Relaxed structures: C14H12N2S4

In C14H12N2S4 at 2 GPa, every S atom was replaced by Se or Te. Each began in the structure of C14H12N2S4, and the atoms and the lattice relaxed at 2 GPa within its symmetry.

C14H12N2S4 (P-1), at 2 GPa, relaxed in HSE06+D3 (VASP):
{"group": "P-1", "cell": {"a": 4.189, "b": 8.689, "c": 9.313, "alpha": 75.73, "beta": 89.6, "gamma": 81.9}, "sites": [["C", "2i", 0.1192, 0.4701, 0.4512], ["C", "2i", 0.2057, 0.5711, 0.3194], ["C", "2i", 0.2122, 0.0815, 0.1338], ["C", "2i", 0.2685, 0.3116, 0.4886], ["C", "2i", 0.4301, 0.5117, 0.2316], ["C", "2i", 0.4459, 0.9795, 0.0689], ["C", "2i", 0.4897, 0.2577, 0.3958], ["H", "2i", 0.1077, 0.6969, 0.2845], ["H", "2i", 0.2177, 0.2265, 0.5889], ["H", "2i", 0.2645, 0.6835, 0.7983], ["H", "2i", 0.3826, 0.8628, 0.5822], ["H", "2i", 0.4646, 0.1375, 0.8605], ["H", "2i", 0.4882, 0.4158, 0.8702], ["N", "2i", 0.4356, 0.642, 0.7284], ["S", "2i", 0.0745, 0.2704, 0.0401], ["S", "2i", 0.0954, 0.9989, 0.3043]]}

C14H12N2Se4 (P-1), at 2 GPa, relaxed in HSE06+D3 (VASP):
{"group": "P-1", "cell": {"a": 4.318, "b": 8.889, "c": 9.301, "alpha": 102.1, "beta": 90.49, "gamma": 97.18}, "sites": [["C", "2i", 0.1186, 0.5291, 0.4528], ["C", "2i", 0.2099, 0.4324, 0.3253], ["C", "2i", 0.2146, 0.9205, 0.1297], ["C", "2i", 0.2621, 0.6816, 0.4886], ["C", "2i", 0.4312, 0.4906, 0.2398], ["C", "2i", 0.4403, 0.0194, 0.0671], ["C", "2i", 0.48, 0.735, 0.3979], ["H", "2i", 0.1171, 0.311, 0.292], ["H", "2i", 0.209, 0.7625, 0.5864], ["H", "2i", 0.2769, 0.3198, 0.7913], ["H", "2i", 0.3989, 0.1484, 0.581], ["H", "2i", 0.4812, 0.867, 0.8652], ["H", "2i", 0.4846, 0.5783, 0.8589], ["N", "2i", 0.4422, 0.3608, 0.7225], ["Se", "2i", 0.0695, 0.7231, 0.0314], ["Se", "2i", 0.0837, 0.0026, 0.3119]]}
